Relaxed structures: InGa2AlO6

A uniaxial stress strained InGa2AlO6 along [1-100]. Positive strain is tensile. The atoms and the rest of the lattice relaxed, so that the only stress is the imposed one.

InGa2AlO6 (R3), -0.75% uniaxial strain along [1-100], relaxed in LDA (VASP):
10
Lattice="2.8887 0.0042 -4.5144 -1.4374 -2.5218 -4.5076 -1.4373 2.5302 -4.5123" pbc="T T T"
Ga 0.017 0.009 -11.635
Al 0.006 0.008 -8.808
O -0.067 -1.69 -7.948
O 1.5 0.789 -7.947
O -1.407 0.923 -7.946
O 1.323 -1.084 -5.589
O -1.583 -0.607 -5.59
O 0.274 1.702 -5.592
Ga 0.01 0.008 -4.752
In -0.004 0.006 -1.865

InGa2AlO6 (R3), -1.5% uniaxial strain along [1-100], relaxed in LDA (VASP):
10
Lattice="2.871 0.0086 -4.5259 -1.4224 -2.5251 -4.5129 -1.4222 2.5418 -4.5224" pbc="T T T"
Ga 0.033 0.018 -11.656
Al 0.011 0.016 -8.827
O -0.058 -1.687 -7.965
O 1.495 0.799 -7.964
O -1.388 0.933 -7.961
O 1.317 -1.086 -5.599
O -1.564 -0.604 -5.601
O 0.274 1.71 -5.604
Ga 0.019 0.016 -4.758
In -0.007 0.011 -1.871

InGa2AlO6 (R3), -2.25% uniaxial strain along [1-100], relaxed in LDA (VASP):
10
Lattice="2.8533 0.0132 -4.5379 -1.4077 -2.5282 -4.5188 -1.407 2.5535 -4.5331" pbc="T T T"
Ga 0.048 0.028 -11.679
Al 0.016 0.025 -8.848
O -0.049 -1.683 -7.983
O 1.49 0.809 -7.981
O -1.369 0.944 -7.977
O 1.311 -1.087 -5.61
O -1.546 -0.601 -5.613
O 0.274 1.718 -5.616
Ga 0.028 0.024 -4.765
In -0.01 0.016 -1.877

InGa2AlO6 (R3), -2.25% uniaxial strain along [1-100], other dimensions held, relaxed in LDA (VASP):
10
Lattice="2.8405 0 -4.5043 -1.4202 -2.5165 -4.5043 -1.4202 2.5165 -4.5043" pbc="T T T"
Ga 0.009 -0.005 -11.611
Al -0.006 0 -8.796
O -0.072 -1.689 -7.941
O 1.466 0.779 -7.933
O -1.391 0.913 -7.933
O 1.292 -1.09 -5.583
O -1.56 -0.608 -5.588
O 0.263 1.686 -5.583
Ga 0.009 0.005 -4.735
In -0.01 0.009 -1.861
